Relaxed structures: Sc2InGaN4

Biaxial strain was applied to Sc2InGaN4 in the (001) plane. Positive strain is tensile. Indices refer to the conventional cell of the ordered crystal (P21/m). The atoms and the rest of the lattice relaxed, so that the only stress is the imposed one.

Sc2InGaN4 (P21/m), -0.8% biaxial strain in the (001) plane, relaxed in PBEsol:
{"group": "P2_1/m", "cell": {"a": 5.406, "b": 3.128, "c": 10.5, "beta": 98.86}, "sites": [["Ga", "2e", 0.3708, 0.25, 0.8807], ["In", "2e", 0.3749, 0.75, 0.3714], ["N", "2e", 0.003, 0.25, 0.7566], ["N", "2e", 0.241, 0.25, 0.5041], ["N", "2e", 0.2562, 0.75, 0.9967], ["N", "2e", 0.4873, 0.75, 0.7639], ["Sc", "2e", 0.126, 0.75, 0.6303], ["Sc", "2e", 0.1341, 0.25, 0.1214]]}

Sc2InGaN4 (P21/m), -1.6% biaxial strain in the (001) plane, relaxed in PBEsol:
{"group": "P2_1/m", "cell": {"a": 5.362, "b": 3.102, "c": 10.54, "beta": 98.76}, "sites": [["Ga", "2e", 0.3708, 0.25, 0.8806], ["In", "2e", 0.3752, 0.75, 0.3712], ["N", "2e", 0.0029, 0.25, 0.7565], ["N", "2e", 0.2412, 0.25, 0.5042], ["N", "2e", 0.256, 0.75, 0.9966], ["N", "2e", 0.487, 0.75, 0.7642], ["Sc", "2e", 0.1254, 0.75, 0.6301], ["Sc", "2e", 0.1335, 0.25, 0.1213]]}

Sc2InGaN4 (P21/m), -2.4% biaxial strain in the (001) plane, relaxed in PBEsol:
{"group": "P2_1/m", "cell": {"a": 5.319, "b": 3.077, "c": 10.581, "beta": 98.67}, "sites": [["Ga", "2e", 0.3707, 0.25, 0.8805], ["In", "2e", 0.3756, 0.75, 0.3709], ["N", "2e", 0.0028, 0.25, 0.7564], ["N", "2e", 0.2413, 0.25, 0.5042], ["N", "2e", 0.2559, 0.75, 0.9964], ["N", "2e", 0.4867, 0.75, 0.7644], ["Sc", "2e", 0.1248, 0.75, 0.6299], ["Sc", "2e", 0.133, 0.25, 0.1211]]}

Sc2InGaN4 (P21/m), -2.4% biaxial strain in the (001) plane, other dimensions held, relaxed in PBEsol:
{"group": "P2_1/m", "cell": {"a": 5.319, "b": 3.077, "c": 10.454, "beta": 98.74}, "sites": [["Ga", "2e", 0.3706, 0.25, 0.8805], ["In", "2e", 0.375, 0.75, 0.3708], ["N", "2e", 0.0042, 0.25, 0.7569], ["N", "2e", 0.241, 0.25, 0.5039], ["N", "2e", 0.2564, 0.75, 0.9966], ["N", "2e", 0.4874, 0.75, 0.7642], ["Sc", "2e", 0.1255, 0.75, 0.6299], ["Sc", "2e", 0.1331, 0.25, 0.121]]}
